Crystal record: Ti4CrC2N3 (R3m)

The starting structure is that of TiN (Fm-3m), with 1/5 of the Ti replaced by Cr and 2/5 of the N replaced by C in one ordered arrangement.

PBEsol: plane-wave DFT (VASP), gave the structure
PET-OMat-S: machine-learned potential, relaxed for itself

Computing times, on virtual CPUs of a shared Intel Xeon server
Method | k-points | One run
PBEsol (VASP) | 12×12×12 | not given
r2SCAN (VASP) | 12×12×12 | not given
r2SCAN-L (VASP) | 12×12×12 | not given
HSE06 (VASP) | 7×7×7 | not given
PET-OMat-S | n/a | under 1 s on 1 CPU
PBEsol+DMFT (w2dynamics) | 12×12×12 | 19 min on 16 CPUs
One run is the wall time to compute the 10-atom cell from scratch, at fixed geometry with those k-points, plus any analysis of its bands, orbitals and charges, which differs between methods. DMFT's k-points and times are for primitive cells, which can have fewer atoms, and one run covers its bands and all the iterations of its loop.

The formation energy's elemental references include diamond-cubic C. The density of states is a broadened average over interpolated bands, and can be 20% or more from the value at the Fermi level itself. The spins were started parallel, and another order may lie lower.

Property | PBEsol | PET-OMat-S
Formation energy (eV/atom) | −1.279 | −1.174
Spin moment per atom (μB) | 0.20 | n/a
Volume per atom (Å³) | 9.36 | 9.67
Bulk modulus (GPa) | n/a | 245
Density of states at E_F (states/eV per atom) | 0.27 | n/a

It has no band gap in PBEsol, and the states at the Fermi level are mainly Ti d and Cr d. Dynamical mean-field theory (PBEsol+DMFT in w2dynamics; U = 5.7 eV and J = 0.7 eV on Cr d; U = 4.6 eV and J = 0.57 eV on Ti d; a static U of 6 eV on N p) describes the paramagnet at 600 K. Such results depend on U and J, and some true Mott insulators stay metals. The paramagnet is a bad metal, in which d electrons of Cr scatter too strongly to form quasiparticles, so it has no mass enhancement. It has unscreened d moments of up to 1.9 μB.

At 0 K, PET-OMat-S finds no imaginary vibration in a supercell of 40 atoms.

{"space_group": "R3m (No. 160, hexagonal axes)", "abc_angstrom": [2.998, 2.998, 36.063], "angles": [90, 90, 120], "sites": [["C", "3a", 0, 0, 0.101], ["C", "3a", 0, 0, 0.6977], ["N", "3a", 0, 0, 0.2966], ["N", "3a", 0, 0, 0.9019], ["N", "3a", 0, 0, 0.5027], ["Ti", "3a", 0, 0, 0.9978], ["Ti", "3a", 0, 0, 0.2033], ["Ti", "3a", 0, 0, 0.8007], ["Ti", "3a", 0, 0, 0.3995], ["Cr", "3a", 0, 0, 0.5989]]}